Crystal record: In4Al2P3Sb2As (Cm)

This crystal was derived from In4Ga2P3Sb3 (Cm; itself made from InSb by substitution) by replacing 33.3% of the Sb by As in an ordered pattern, then replacing Ga by Al.

Method
PBEsol: plane-wave DFT (VASP), gave the structure
PET-OMAD-S: machine-learned potential, relaxed for itself
SCAN: meta-GGA DFT (VASP), at the PBEsol geometry
RPBE: plane-wave DFT (GPAW), at the PBEsol geometry

Computing times, on virtual CPUs of a shared server
Method | k-points | One run
PBEsol (VASP) | 8×8×3 | not given
RPBE (GPAW) | 8×8×3 | 5.7 min on 8 CPUs
SCAN (VASP) | 8×8×3 | not given
PET-OMAD-S | n/a | under 1 s on 1 CPU
One run is the wall time to compute the 12-atom cell from scratch, at fixed geometry with those k-points, plus any analysis of its bands, orbitals and charges, which differs between methods.

The formation energy's elemental references include orthorhombic P.

Structure
The crystal is monoclinic (Cm). Its primitive cell in extended XYZ format, in Å:
12
Lattice="-6.0543 -4.0502 -0.021 -7.2842 -0.0029 -0.021 4.8211 1.465 -10.8476" pbc="T T T"
P 1.044 0.317 -7.362
P -1.121 -0.341 -2.466
P -8.562 -2.602 -5.984
Al -10.844 -3.295 -5.553
Al -1.208 -0.367 -6.992
In -0.151 -0.046 -0.146
In -7.229 -2.197 -3.801
In -5.07 -1.541 -8.718
In -3.505 -1.065 -2.055
As -4.738 -1.44 -4.345
Sb -2.472 -0.751 -9.306
Sb -10.863 -3.301 -0.472

Properties
Property | Method and value
Band gap (eV) | PBEsol gives 0.22, SCAN gives 0.49, RPBE gives 0.39
Formation energy (eV/atom) | PBEsol gives −0.206, PET-OMAD-S gives −0.209
Volume per atom (Å³) | PBEsol gives 26.69, PET-OMAD-S gives 26.64
Bulk modulus (GPa) | PET-OMAD-S gives 58

The PBEsol gap is so narrow that the bands may be crossed or inverted.

Stability
At 0 K, PET-OMAD-S finds no imaginary vibration in a supercell of 48 atoms.